Mg4Ta2Ni3Pd3 (P4/mmm)

Mg4Ta2Ni3Pd3 was built from Mg2TaPt3 (P4/mmm) by making a 1 + 1 superlattice of Pt and Pd (110) planes, then replacing Pt by Ni.

How was it computed?
Structure relaxed by r2SCAN in a DFT program. Relaxed separately: the hybrid HSE06 and PBEsol.

Computing times, on virtual CPUs of a shared AMD EPYC server
Method | k-points | One run
r2SCAN | 8×8×3 | 57 s on 1 CPU
PBEsol | 8×8×3 | 27 s on 1 CPU
r2SCAN+rVV10 | 8×8×3 | 37 s on 1 CPU
HSE06 | 8×8×3 | 45 s on 8 CPUs
PBEsol+DMFT (w2dynamics) | 8×8×4 | not given
One run is the wall time to compute the 12-atom cell from scratch, at fixed geometry with those k-points, plus any analysis of its bands, orbitals and charges, which differs between methods. DMFT's k-points and times are for primitive cells, which can have fewer atoms, and one run covers its bands and all the iterations of its loop.

r2SCAN: This metal's shear constants change too much with the k-mesh or smearing to give. The properties listed below are for a state with no moment on Ni. HSE06 tends to make a metal's bands too wide and its moments too large, so a GGA is often nearer to measurement. The density of states is a broadened average over interpolated bands, and can be 20% or more from the value at the Fermi level itself.

Where are the atoms?
The crystal is tetragonal (P4/mmm). Its primitive cell in fractional coordinates:
a, b, c = 4.075, 4.075, 10.723 Å; α, β, γ = 90°, 90°, 90°
Mg 0 0 0.6619
Mg 0.5 0.5 0.6619
Mg 0 0 0.3381
Mg 0.5 0.5 0.3381
Ta 0 0 0
Ta 0.5 0.5 0
Pd 0.5 0 0.5
Pd 0.5 0 0.8226
Pd 0.5 0 0.1774
Ni 0 0.5 0.5
Ni 0 0.5 0.838
Ni 0 0.5 0.162

What does the calculation predict?
Property | Method and value
Formation energy (eV/atom) | r2SCAN gives −0.316, HSE06 gives −0.386, PBEsol gives −0.335
Volume per atom (Å³) | r2SCAN gives 14.84, HSE06 gives 14.84, PBEsol gives 14.68
Bulk modulus (GPa) | r2SCAN gives 122, HSE06 gives 120, PBEsol gives 124
Density of states within 0.4 eV of E_F (states/eV per atom) | r2SCAN gives 0.51, HSE06 gives 0.38, PBEsol gives 0.53
Highest phonon at Γ (cm⁻¹) | PBEsol gives 356

It has no band gap in r2SCAN, and the states at the Fermi level are mainly Ta d and Ni d. It has none in HSE06 either. The force field EAM has no result, as it relaxes the crystal to another structure. Dynamical mean-field theory (PBEsol+DMFT in w2dynamics; U = 8.5 eV and J = 0.93 eV on Ni d; U = 5.1 eV and J = 0.7 eV on Pd d) describes the paramagnet at 600 K. Such results depend on U and J. The paramagnet is a Fermi liquid. It has a mass enhancement of 1.1 and no large unscreened d moment.

What is known of its stability?
At 0 K, PBEsol finds no imaginary vibration at the zone centre.